Relaxed structures: SnSb2Te4

In SnSb2Te4, every Sn atom was replaced by Ge or Pb. Each began in the structure of SnSb2Te4, and the atoms and the lattice relaxed within its symmetry.

SnSb2Te4 (I-4m2), unstable to distortion according to a learned potential, relaxed in PBE (CP2K):
{"group": "I-4m2", "cell": {"a": 6.258, "c": 12.509}, "sites": [["Sb", "2b", 0, 0, 0.5], ["Sb", "2d", 0, 0.5, 0.75], ["Sn", "2a", 0, 0, 0], ["Te", "4e", 0, 0, 0.2529], ["Te", "4f", 0, 0.5, 0.5024]]}

GeSb2Te4 (I-4m2), unstable to distortion according to a learned potential, relaxed in PBE (CP2K):
{"group": "I-4m2", "cell": {"a": 6.157, "c": 12.196}, "sites": [["Ge", "2a", 0, 0, 0], ["Sb", "2b", 0, 0, 0.5], ["Sb", "2d", 0, 0.5, 0.75], ["Te", "4e", 0, 0, 0.2461], ["Te", "4f", 0, 0.5, 0.0027]]}

PbSb2Te4 (I-4m2), unstable to distortion according to a learned potential, relaxed in PBE (CP2K):
{"group": "I-4m2", "cell": {"a": 6.306, "c": 12.661}, "sites": [["Pb", "2a", 0, 0, 0], ["Sb", "2b", 0, 0, 0.5], ["Sb", "2d", 0, 0.5, 0.75], ["Te", "4e", 0, 0, 0.2575], ["Te", "4f", 0, 0.5, 0.5057]]}

GeSb2Te4 (I-4m2), held on the lattice of SnSb2Te4, relaxed in PBE (CP2K):
{"group": "I-4m2", "cell": {"a": 6.258, "c": 12.509}, "sites": [["Ge", "2a", 0, 0, 0], ["Sb", "2b", 0, 0, 0.5], ["Sb", "2d", 0, 0.5, 0.75], ["Te", "4e", 0, 0, 0.2474], ["Te", "4f", 0, 0.5, 0.503]]}
